Relaxed structures: Ge2OF4

One point defect at a time was put into Ge2OF4: F vacancy (site 4 of 4); H interstitial. The perfect cell has 28 atoms. Its lattice was held, and the atoms relaxed.

Ge2OF4 (Cc), relaxed in r2SCAN+rVV10:
{"group": "Cc", "cell": {"a": 5.457, "b": 18.7, "c": 5.239, "beta": 121.26}, "sites": [["F", "4a", 0.1134, 0.2395, 0.1502], ["F", "4a", 0.1559, 0.1345, 0.5795], ["F", "4a", 0.4071, 0.078, 0.1272], ["F", "4a", 0.492, 0.497, 0.1407], ["Ge", "4a", 0.0786, 0.085, 0.8091], ["Ge", "4a", 0.2413, 0.3039, 0.5082], ["O", "4a", 0.3059, 0.3764, 0.3234]]}

Ge2OF4 (Cc), relaxed in rVV10:
{"group": "Cc", "cell": {"a": 5.601, "b": 19.231, "c": 5.237, "beta": 120.23}, "sites": [["F", "4a", 0.017, 0.0156, 0.6059], ["F", "4a", 0.0962, 0.243, 0.1334], ["F", "4a", 0.1502, 0.1515, 0.598], ["F", "4a", 0.4055, 0.0848, 0.1291], ["Ge", "4a", 0.0814, 0.0914, 0.8117], ["Ge", "4a", 0.2366, 0.3038, 0.5132], ["O", "4a", 0.3071, 0.381, 0.3471]]}

A neutral F vacancy (site 4 of 4) in Ge2OF4 (Cc), 28-atom cell, spin-polarized, relaxed in r2SCAN+rVV10:
27
Lattice="-5.4567 0 0.0405 0.0471 0 8.9572 0.0236 9.3501 4.4786" pbc="T T T"
F -2.306 2.202 2.096
F -1.062 4.813 3.203
O -1.75 7.457 3.646
F -1.331 0.074 3.831
F -4.996 2.772 3.79
Ge -2.989 0.899 4.465
O -2.131 2.38 5.082
Ge -0.523 2.918 5.139
F -0.379 4.485 5.789
F -0.03 9.104 5.989
F -3.828 6.287 6.249
F -5.048 1.96 6.291
Ge -1.721 8.334 6.647
O -0.92 6.865 7.304
Ge -4.802 6.32 7.661
F -4.717 4.767 8.359
F -2.264 3.434 8.696
F -3.85 7.325 8.689
Ge -0.077 0.936 8.853
O -4.697 2.276 9.723
Ge -3.282 3.157 10.034
F -0.701 6.573 10.21
F -2.557 9.197 10.671
F -3.549 4.625 10.853
Ge -3.247 7.86 11.813
Ge -0.375 6.443 11.94
F -3.756 9.293 12.965

A neutral F vacancy (site 4 of 4) in Ge2OF4 (Cc), 28-atom cell, spin-polarized, relaxed in rVV10:
27
Lattice="-5.5997 0 0.1361 -0.1079 0 9.0559 -0.054 9.6154 4.5279" pbc="T T T"
F -2.613 2.088 2.216
F -1.086 4.957 3.253
O -1.755 7.678 3.806
F -1.511 0.063 3.906
F -5.262 2.724 3.893
Ge -3.172 0.947 4.581
O -2.276 2.476 5.209
Ge -0.615 2.942 5.208
F -0.328 4.531 5.85
F -0.191 9.447 6.061
F -4.066 6.627 6.319
F -5.272 1.911 6.453
Ge -1.908 8.571 6.685
O -1.08 7.043 7.334
Ge -5.042 6.607 7.783
F -4.817 5.049 8.518
F -4.123 7.714 8.803
Ge -0.235 0.941 8.851
F -2.476 3.374 8.907
O -5.121 2.443 9.763
Ge -3.622 3.18 10.203
F -0.9 6.831 10.345
F -2.814 9.44 10.899
F -3.789 4.666 11.088
Ge -0.548 6.628 12.103
Ge -3.468 8.083 12.08
F -4.032 9.56 13.263

A neutral H interstitial in Ge2OF4 (Cc), 28-atom cell, spin-polarized, relaxed in r2SCAN+rVV10:
29
Lattice="-5.4567 0 0.0405 0.0471 0 8.9572 0.0236 9.3501 4.4786" pbc="T T T"
F -2.095 2.1 1.814
Ge -1.987 6.224 3.244
F -0.999 0.186 3.972
F -5.347 2.985 4.088
F -1.988 4.777 4.157
F -1.005 7.311 4.181
Ge -2.677 0.814 4.439
O -1.871 2.09 5.665
Ge -0.372 3.356 5.665
F -4.834 4.999 5.709
F -3.128 6.614 6.037
F -5.11 9.203 5.978
H -2.552 2.398 6.291
F -4.594 2.331 6.503
Ge -1.325 8.388 6.583
Ge -4.363 6.267 7.203
O -0.493 6.915 7.152
F -3.866 0.154 8.145
F -4.236 4.814 8.123
F -2.118 3.209 8.355
F -3.573 7.283 8.419
Ge -0.002 0.989 8.803
O -4.618 2.396 9.598
Ge -3.077 3.06 9.771
F -2.565 8.875 10.422
F -3.112 4.549 10.6
F -0.912 6.01 10.858
Ge -4.278 8.202 11.08
O -3.496 6.852 11.974

A neutral H interstitial in Ge2OF4 (Cc), 28-atom cell, spin-polarized, relaxed in rVV10:
29
Lattice="-5.5997 0 0.1361 -0.1079 0 9.0559 -0.054 9.6154 4.5279" pbc="T T T"
F -2.259 1.859 1.795
Ge -2.09 6.478 3.286
F -1.173 0.152 4.098
F -5.503 3.024 4.151
F -1.189 7.723 4.191
F -1.95 5.074 4.318
Ge -2.892 0.846 4.531
O -2.055 2.25 5.685
Ge -0.41 3.408 5.671
F -4.939 5.063 5.955
F -3.394 6.926 6.155
F -5.411 9.524 6.212
H -2.699 2.566 6.361
F -4.815 2.264 6.628
Ge -1.496 8.58 6.702
O -0.645 7.027 7.216
Ge -4.586 6.497 7.397
F -4.201 0.045 8.372
F -4.273 5.105 8.425
F -2.336 3.159 8.468
F -3.857 7.683 8.574
Ge -0.205 1.005 8.894
O -4.952 2.517 9.714
Ge -3.324 3.022 9.915
F -2.886 9.222 10.661
F -3.148 4.463 10.87
F -1.117 6.299 10.987
Ge -4.634 8.408 11.238
O -3.828 6.945 12.041
